Crystal record: LaCuIrGe2 (I-4m2)

The starting structure is a calculated one from the Alexandria database (agm005016216).

Method
The geometry is from r2SCAN (our DFT code, 500 eV cutoff) under symmetry constraints. Single-point runs followed with the hybrid HSE06 (our DFT code). Values from PBEsol (our DFT code) and the machine-learned potential SevenNet-0 follow a separate relaxation.

Computing times, on virtual CPUs of a shared AMD EPYC server
Method | k-points | One run
r2SCAN (our DFT code) | 9×9×9 | 60 s on 1 CPU
r2SCAN (GPAW) | 9×9×9 | not given
PBEsol (our DFT code) | 9×9×9 | 34 s on 1 CPU
r2SCAN+SOC (our DFT code) | 9×9×9 | 2.1 min on 1 CPU
HSE06 (our DFT code) | 9×9×9 | 90 s on 8 CPUs
SevenNet-0 | n/a | under 1 s on 1 CPU
One run is the wall time to compute the 5-atom cell from scratch, at fixed geometry with those k-points, plus any analysis of its bands, orbitals and charges, which differs between methods.

HSE06 tends to make a metal's bands too wide and its moments too large, so a GGA is often nearer to measurement. The density of states is a broadened average over interpolated bands, and can be 20% or more from the value at the Fermi level itself.

Structure
The crystal is tetragonal (I-4m2). Its primitive cell in extended XYZ format, in Å:
5
Lattice="0 4.2242 0 -4.2242 0 0 2.1121 -2.1121 5.211" pbc="T T T"
Cu 0 2.112 2.606
Ge 0 0 3.887
Ge -2.112 2.112 1.324
La 0 0 0
Ir -2.112 0 2.606

Properties
Property | Method and value
Formation energy (eV/atom) | r2SCAN gives −0.637, PBEsol gives −0.607, SevenNet-0 gives −0.646
Volume per atom (Å³) | r2SCAN gives 18.60, PBEsol gives 18.12, SevenNet-0 gives 19.01
Bulk modulus (GPa) | PBEsol gives 122
Density of states at E_F (states/eV per atom) | r2SCAN gives 0.63, HSE06 gives 0.43, PBEsol gives 0.65
Shear modulus (GPa) | PBEsol gives 42
Debye temperature from elasticity (K) | PBEsol gives 262
Highest phonon at Γ (cm⁻¹) | PBEsol gives 230, SevenNet-0 gives 201

It has no band gap in r2SCAN. It has none in HSE06 either.

Stability
At 0 K, PBEsol finds no imaginary vibration at the zone centre, though SevenNet-0 finds a vibration that is very soft or unstable.